Pd2SnSi3 (Pn-3m)

Pd2SnSi3 was built from PdSn2 (Fm-3m) by replacing 75% of the Sn by Si in an ordered pattern.

How was it computed?
The geometry is from r2SCAN (our DFT code, 500 eV cutoff) under symmetry constraints. Values from the hybrid HSE06 (our DFT code), PBEsol (our DFT code) and the machine-learned potential PET-OMat-S follow a separate relaxation.

Computing times, on virtual CPUs of a shared AMD EPYC server
Method | k-points | One run
r2SCAN (our DFT code) | 5×5×5 | 23 s on 1 CPU
r2SCAN (VASP) | 5×5×5 | not given
PBEsol (our DFT code) | 5×5×5 | 20 s on 1 CPU
r2SCAN (our DFT code, second run) | 5×5×5 | 16 s on 1 CPU
HISS (our DFT code) | 5×5×5 | 55 s on 4 CPUs
HSE06 (our DFT code) | 5×5×5 | 52 s on 4 CPUs
PET-OMat-S | n/a | under 1 s on 1 CPU
PBEsol+DMFT (w2dynamics) | 6×6×6 | not given
One run is the wall time to compute the 12-atom cell from scratch, at fixed geometry with those k-points, plus any analysis of its bands, orbitals and charges, which differs between methods. DMFT's k-points and times are for primitive cells, which can have fewer atoms, and one run covers its bands and all the iterations of its loop.

A machine-learned potential finds that this structure, once disturbed, distorts and gains at least 5 meV per atom. HSE06 tends to make a metal's bands too wide and its moments too large, so a GGA is often nearer to measurement. The density of states is a broadened average over interpolated bands, and can be 20% or more from the value at the Fermi level itself.

Where are the atoms?
The crystal is cubic, Pn-3m (No. 224, origin choice 1), with a = 5.986 Å. Its sites are Pd 4c (1/4, 1/4, 3/4); Sn 2a (0, 0, 0); Si 6d (0, 0, 1/2).

What does the calculation predict?
Property | r2SCAN | HSE06 | PBEsol | PET-OMat-S
Formation energy (eV/atom) | −0.078 | −0.162 | −0.206 | −0.147
Volume per atom (Å³) | 17.87 | 17.76 | 17.69 | 18.14
Bulk modulus (GPa) | n/a | 123 | 123 | n/a
Density of states within 0.4 eV of E_F (states/eV per atom) | 0.37 | 0.34 | 0.40 | n/a
Shear modulus (GPa) | n/a | 13 | 13 | n/a
Debye temperature from elasticity (K) | n/a | 186 | 183 | n/a

It has no band gap in r2SCAN. It has none in HISS or HSE06 either. With 7×7×7 k-points in place of 5×5×5, r2SCAN gives a density of states within 0.4 eV of E_F of 0.34 states/eV per atom. Dynamical mean-field theory (PBEsol+DMFT in w2dynamics; U = 5.1 eV and J = 0.7 eV on Pd d) describes the paramagnet at 600 K. Such results depend on U and J. The paramagnet is a Fermi liquid. It has a mass enhancement of 1.0 and no large unscreened d moment.

What is known of its stability?
At 0 K, PBEsol finds no imaginary vibration at the zone centre, though PET-OMat-S finds almost no stiffness against one strain.